Relaxed structures: TiPtNi2Si4

In TiPtNi2Si4, every Ni atom was replaced by Co or Ru. Each began in the structure of TiPtNi2Si4, and the atoms and the lattice relaxed within its symmetry.

TiPtCo2Si4 (Pm), unstable to distortion according to a learned potential, relaxed in r2SCAN (VASP):
{"group": "Pm", "cell": {"a": 5.4, "b": 3.288, "c": 6.061, "beta": 90.48}, "sites": [["Co", "1b", 0.486, 0.5, 0.6914], ["Co", "1b", 0.9958, 0.5, 0.8273], ["Pt", "1a", 0.496, 0, 0.299], ["Si", "1a", 0.17, 0, 0.5974], ["Si", "1a", 0.678, 0, 0.8868], ["Si", "1b", 0.3456, 0.5, 0.0388], ["Si", "1b", 0.8258, 0.5, 0.4688], ["Ti", "1a", 0.0027, 0, 0.1905]]}

TiPtCo2Si4 (Pm), unstable to distortion according to a learned potential, relaxed in PBEsol (VASP):
{"group": "Pm", "cell": {"a": 5.5, "b": 3.149, "c": 6.096, "beta": 90.45}, "sites": [["Co", "1b", 0.4847, 0.5, 0.6877], ["Co", "1b", 0.9957, 0.5, 0.8298], ["Pt", "1a", 0.4983, 0, 0.3003], ["Si", "1a", 0.1737, 0, 0.5925], ["Si", "1a", 0.6807, 0, 0.8942], ["Si", "1b", 0.3405, 0.5, 0.033], ["Si", "1b", 0.8226, 0.5, 0.4717], ["Ti", "1a", 0.0038, 0, 0.1908]]}

TiPtRu2Si4 (Pm), relaxed in PBEsol (VASP):
{"group": "Pm", "cell": {"a": 5.677, "b": 3.084, "c": 6.457, "beta": 90.27}, "sites": [["Pt", "1a", 0.5033, 0, 0.2858], ["Ru", "1b", 0.4862, 0.5, 0.6902], ["Ru", "1b", 0.9941, 0.5, 0.8347], ["Si", "1a", 0.1725, 0, 0.5687], ["Si", "1a", 0.677, 0, 0.9196], ["Si", "1b", 0.3403, 0.5, 0.0402], ["Si", "1b", 0.8243, 0.5, 0.4668], ["Ti", "1a", 0.0023, 0, 0.194]]}

TiPtRu2Si4 (Pm), held on the lattice of TiPtNi2Si4, relaxed in r2SCAN (VASP):
{"group": "Pm", "cell": {"a": 5.422, "b": 3.412, "c": 5.947, "beta": 90.96}, "sites": [["Pt", "1a", 0.502, 0, 0.2984], ["Ru", "1b", 0.4825, 0.5, 0.6851], ["Ru", "1b", 0.9871, 0.5, 0.8402], ["Si", "1a", 0.1673, 0, 0.5866], ["Si", "1a", 0.6581, 0, 0.9049], ["Si", "1b", 0.3591, 0.5, 0.059], ["Si", "1b", 0.8342, 0.5, 0.4494], ["Ti", "1a", 0.0097, 0, 0.1764]]}

TiPtRu2Si4 (Pm), held on the lattice of TiPtNi2Si4, relaxed in PBEsol (VASP):
{"group": "Pm", "cell": {"a": 5.427, "b": 3.392, "c": 5.887, "beta": 91.07}, "sites": [["Pt", "1a", 0.5056, 0, 0.3012], ["Ru", "1b", 0.4807, 0.5, 0.6838], ["Ru", "1b", 0.9857, 0.5, 0.8401], ["Si", "1a", 0.1671, 0, 0.5874], ["Si", "1a", 0.6594, 0, 0.9051], ["Si", "1b", 0.3568, 0.5, 0.0609], ["Si", "1b", 0.8323, 0.5, 0.4461], ["Ti", "1a", 0.0125, 0, 0.1754]]}
